Cs2CdGeS3O (P1)

Cs2CdGeS3O was modelled from K2CdGeO4 (I-4) by replacing K by Cs, then replacing 75% of the O by S in an ordered pattern.

Structure relaxed by HSE06 in the program VASP. Also run on that structure: SCAN+rVV10 (VASP). Relaxed separately: r2SCAN (VASP) and the machine-learned potential MACE-MPA-0.

Computing times, on virtual CPUs of a shared AMD EPYC server
Method | k-points | One run
HSE06 (VASP) | 3×3×3 | 8.7 min on 16 CPUs
r2SCAN (VASP) | 5×5×5 | 4.1 min on 6 CPUs
SCAN+rVV10 (VASP) | 5×5×5 | 11 min on 2 CPUs
rSCAN (VASP) | 5×5×5 | 13 min on 2 CPUs
MACE-MPA-0 | n/a | under 1 s on 1 CPU
One run is the wall time to compute the 8-atom cell from scratch, at fixed geometry with those k-points, plus any analysis of its bands, orbitals and charges, which differs between methods. Semilocal runs correct the energies, forces and stresses of HSE06 (VASP) for a coarse k-mesh, and a single run's time leaves them out.

The formation energy's elemental references include the S8 molecule. SCAN+rVV10 is the meta-GGA SCAN with nonlocal correlation for dispersion forces. SCAN+rVV10 typically makes a semiconductor's gap 0.8 eV too narrow. The HSE06 k-mesh is coarse, which can put its gap about 0.05 eV off.

The crystal is triclinic (P1). Its primitive cell in fractional coordinates:
a, b, c = 7.069, 6.571, 6.521 Å; α, β, γ = 113.23°, 118.98°, 94.68°
O 0.6606 0.2571 0.1727
S 0.4935 0.3292 0.5673
S 0.0936 0.4967 0.835
S 0.7685 0.8876 0.3857
Cs 0.9544 0.0252 0.0158
Cs 0.2829 0.7887 0.5547
Ge 0.7451 0.2443 0.4655
Cd 0.5013 0.4712 0.0034

Cd has 1 O at 2.18 and 3 S at 2.55 to 2.59 Å; Ge has 1 O at 1.74 and 3 S at 2.22 to 2.25 Å.

At 0 K, MACE-MPA-0 finds a vibration that is very soft or unstable.

Band gap (eV): HSE06 gives 3.33, r2SCAN gives 2.63, SCAN+rVV10 gives 2.55
Formation energy (eV/atom): HSE06 gives −1.094, r2SCAN gives −1.196, MACE-MPA-0 gives −1.029
Volume per atom (Å³): HSE06 gives 28.63, r2SCAN gives 28.41, MACE-MPA-0 gives 29.72
Bulk modulus (GPa): MACE-MPA-0 gives 24
Harmonic-mean electron mass (m_e): HSE06 gives 0.409, r2SCAN gives 0.445

In HSE06 the gap is nearly direct.